Tetragonal PdPt5Ga2 from first principles

PdPt5Ga2 was derived from Pt3Ga (P4/mbm) by replacing 16.7% of the Pt by Pd in an ordered pattern.

VASP relaxed the cell in PBE, with PBE PAW potentials (Ga_d, Pd, Pt), a 450 eV cutoff, Gaussian smearing of 0.1 eV. A copy was also relaxed with the machine-learned potential MACE-MPA-0.

Computing times, on virtual CPUs of a shared server
Method | k-points | One run
PBE (VASP) | 9×9×9 | 4.1 min on 1 CPU
MACE-MPA-0 | n/a | under 1 s on 1 CPU
One run is the wall time to compute the 8-atom cell from scratch, at fixed geometry with those k-points, plus any analysis of its bands, orbitals and charges, which differs between methods.

A machine-learned potential finds that this structure, once disturbed, distorts and gains at least 11 meV per atom. The density of states is a broadened average over interpolated bands, and can be 20% or more from the value at the Fermi level itself.

Tetragonal, I4/mmm (No. 139), with a = 5.577 Å, c = 7.852 Å
Ga 4c (0, 1/2, 0)
Pd 2b (0, 0, 1/2)
Pt 2a (0, 0, 0), 8f (1/4, 1/4, 1/4)

At 0 K, MACE-MPA-0 finds it unstable, with imaginary vibration at the zone centre (down to 35i cm⁻¹).

Method | Formation energy (eV/atom) | Volume per atom (Å³) | Bulk modulus (GPa) | Density of states within 0.4 eV of E_F (states/eV per atom)
PBE | −0.435 | 15.26 | n/a | 0.66
MACE-MPA-0 | −0.452 | 15.31 | 197 | n/a

It has no band gap in PBE, and the states at the Fermi level are mainly Pt d.